Relaxed structures: Pb4Ti2Sb2O13

Biaxial strain was applied to Pb4Ti2Sb2O13 in the (100) plane. Positive strain is tensile. Indices refer to the conventional cell of the ordered crystal (Imm2). The atoms and the rest of the lattice relaxed, so that the only stress is the imposed one.

Pb4Ti2Sb2O13 (Imm2), relaxed in PBE (VASP):
{"group": "Imm2", "cell": {"a": 7.427, "b": 7.477, "c": 10.593}, "sites": [["O", "2a", 0, 0, 0.006], ["O", "2a", 0, 0, 0.2999], ["O", "2a", 0, 0, 0.6778], ["O", "2b", 0, 0.5, 0.0563], ["O", "2b", 0, 0.5, 0.4464], ["O", "8e", 0.1916, 0.3088, 0.2471], ["O", "8e", 0.1982, 0.1979, 0.4974], ["Pb", "4c", 0.2432, 0.5, 0.6292], ["Pb", "4d", 0, 0.2612, 0.8863], ["Sb", "4d", 0, 0.2511, 0.3742], ["Ti", "4c", 0.2482, 0, 0.6283]]}

Pb4Ti2Sb2O13 (Imm2), -1.5% biaxial strain in the (100) plane, relaxed in PBE (VASP):
{"group": "Imm2", "cell": {"a": 7.365, "b": 7.504, "c": 10.434}, "sites": [["O", "2a", 0, 0, 0.3186], ["O", "2a", 0, 0, 0.7017], ["O", "2a", 0, 0, 0.9936], ["O", "2b", 0, 0.5, 0.0509], ["O", "2b", 0, 0.5, 0.4438], ["O", "8e", 0.192, 0.3091, 0.2525], ["O", "8e", 0.1975, 0.1975, 0.5025], ["Pb", "4c", 0.2398, 0.5, 0.6172], ["Pb", "4d", 0, 0.2563, 0.8697], ["Sb", "4c", 0.2489, 0.5, 0.1256], ["Ti", "4d", 0, 0.2477, 0.3729]]}

Pb4Ti2Sb2O13 (Imm2), -0.75% biaxial strain in the (100) plane, relaxed in PBE (VASP):
{"group": "Imm2", "cell": {"a": 7.421, "b": 7.465, "c": 10.513}, "sites": [["O", "2a", 0, 0, 0.3206], ["O", "2a", 0, 0, 0.7009], ["O", "2a", 0, 0, 0.9935], ["O", "2b", 0, 0.5, 0.0524], ["O", "2b", 0, 0.5, 0.4439], ["O", "8e", 0.1916, 0.3088, 0.2528], ["O", "8e", 0.1977, 0.1978, 0.5026], ["Pb", "4c", 0.2392, 0.5, 0.6151], ["Pb", "4d", 0, 0.2567, 0.8701], ["Sb", "4c", 0.2489, 0.5, 0.1258], ["Ti", "4d", 0, 0.2477, 0.3724]]}

Pb4Ti2Sb2O13 (Imm2), +0.75% biaxial strain in the (100) plane, relaxed in PBE (VASP):
{"group": "Imm2", "cell": {"a": 7.391, "b": 7.533, "c": 10.672}, "sites": [["O", "2a", 0, 0, 0.0055], ["O", "2a", 0, 0, 0.3006], ["O", "2a", 0, 0, 0.676], ["O", "2b", 0, 0.5, 0.0565], ["O", "2b", 0, 0.5, 0.4453], ["O", "8e", 0.1918, 0.3094, 0.2471], ["O", "8e", 0.1987, 0.1983, 0.4973], ["Pb", "4c", 0.243, 0.5, 0.6281], ["Pb", "4d", 0, 0.2618, 0.8877], ["Sb", "4d", 0, 0.251, 0.3743], ["Ti", "4c", 0.2489, 0, 0.6292]]}

Pb4Ti2Sb2O13 (Imm2), +1.5% biaxial strain in the (100) plane, relaxed in PBE (VASP):
{"group": "Imm2", "cell": {"a": 7.357, "b": 7.589, "c": 10.751}, "sites": [["O", "2a", 0, 0, 0.0046], ["O", "2a", 0, 0, 0.3015], ["O", "2a", 0, 0, 0.6741], ["O", "2b", 0, 0.5, 0.0568], ["O", "2b", 0, 0.5, 0.4444], ["O", "8e", 0.192, 0.3102, 0.2472], ["O", "8e", 0.1992, 0.199, 0.4973], ["Pb", "4c", 0.2427, 0.5, 0.6266], ["Pb", "4d", 0, 0.2625, 0.8888], ["Sb", "4d", 0, 0.2509, 0.3744], ["Ti", "4c", 0.2498, 0, 0.6304]]}

Pb4Ti2Sb2O13 (Imm2), +1.5% biaxial strain in the (100) plane, other dimensions held, relaxed in PBE (VASP):
{"group": "Imm2", "cell": {"a": 7.427, "b": 7.589, "c": 10.751}, "sites": [["O", "2a", 0, 0, 0.056], ["O", "2a", 0, 0, 0.4446], ["O", "2b", 0, 0.5, 0.0065], ["O", "2b", 0, 0.5, 0.3012], ["O", "2b", 0, 0.5, 0.673], ["O", "8e", 0.1909, 0.1895, 0.2466], ["O", "8e", 0.1986, 0.301, 0.4967], ["Pb", "4c", 0.2433, 0, 0.6273], ["Pb", "4d", 0, 0.2369, 0.891], ["Sb", "4d", 0, 0.2488, 0.3742], ["Ti", "4c", 0.2487, 0.5, 0.6304]]}
